Orthorhombic Hf2BiSb3 from first principles

This crystal was built from Ti2BiSb3 (Fmm2) by replacing Ti by Hf.

We optimised the atoms and lattice with plane-wave r2SCAN in VASP, keeping the symmetry. We then ran the hybrid HSE06 (VASP) on the result. For comparison we relaxed it with PBEsol (VASP) and the machine-learned potential MACE-MPA-0.

Computing times, on virtual CPUs of a shared Intel Xeon server
Method | k-points | One run
r2SCAN (VASP) | 8×8×8 | not given
r2SCAN (GPAW) | 8×8×8 | 6.2 min on 8 CPUs
PBEsol (VASP) | 8×8×8 | not given
LAK (VASP) | 8×8×8 | not given
MS1 (VASP) | 8×8×8 | not given
HSEsol (VASP) | 6×6×6 | not given
HSE06 (VASP) | 6×6×6 | not given
MACE-MPA-0 | n/a | under 1 s on 1 CPU
One run is the wall time to compute the 6-atom cell from scratch, at fixed geometry with those k-points, plus any analysis of its bands, orbitals and charges, which differs between methods. HSEsol (VASP) takes its exact exchange from every second k-point along each axis. HSE06 (VASP) takes its exact exchange from every second k-point along each axis.

HSE06 tends to make a metal's bands too wide and its moments too large, so a GGA is often nearer to measurement. The density of states is a broadened average over interpolated bands, and can be 20% or more from the value at the Fermi level itself.

Property | Method and value
Formation energy (eV/atom) | r2SCAN gives −0.373, PBEsol gives −0.401, MACE-MPA-0 gives −0.348
Volume per atom (Å³) | r2SCAN gives 24.40, PBEsol gives 23.67, MACE-MPA-0 gives 24.61
Bulk modulus (GPa) | MACE-MPA-0 gives 90
Density of states at E_F (states/eV per atom) | r2SCAN gives 0.23, HSE06 gives 0.15, PBEsol gives 0.28

It has no band gap in r2SCAN, and the states at the Fermi level are mainly Hf d and Sb p. It has none in HSEsol or HSE06 either.

At 0 K, MACE-MPA-0 finds no imaginary vibration in a supercell of 48 atoms.

The crystal is orthorhombic (Fmm2). Its primitive cell in extended XYZ format, in Å:
6
Lattice="-4.207 2.5364 4.8287 1.593 2.6423 4.8287 -2.614 5.1787 0" pbc="T T T"
Hf -3.921 7.768 9.656
Hf -1.307 2.589 4.827
Sb -2.614 5.179 3.916
Sb -3.853 5.926 7.244
Sb -1.375 4.432 7.244
Bi -2.614 5.179 1.005